Relaxed structures: WAs2

In WAs2, every As atom was replaced by P or Ge. Each began in the structure of WAs2, and the atoms and the lattice relaxed within its symmetry.

WAs2 (I4/mmm), unstable to distortion according to a learned potential, relaxed in PBE+D3(BJ) (VASP):
{"group": "I4/mmm", "cell": {"a": 3.119, "c": 10.739}, "sites": [["As", "4e", 0, 0, 0.362], ["W", "2a", 0, 0, 0]]}

WP2 (I4/mmm), relaxed in PBE+D3(BJ) (VASP):
{"group": "I4/mmm", "cell": {"a": 3.198, "c": 7.8}, "sites": [["P", "4e", 0, 0, 0.3308], ["W", "2a", 0, 0, 0]]}

WGe2 (I4/mmm), relaxed in PBE+D3(BJ) (VASP):
{"group": "I4/mmm", "cell": {"a": 3.309, "c": 8.206}, "sites": [["Ge", "4e", 0, 0, 0.337], ["W", "2a", 0, 0, 0]]}

WP2 (I4/mmm), held on the lattice of WAs2, relaxed in PBE+D3(BJ) (VASP):
{"group": "I4/mmm", "cell": {"a": 3.119, "c": 10.738}, "sites": [["P", "4e", 0, 0, 0.3773], ["W", "2a", 0, 0, 0]]}
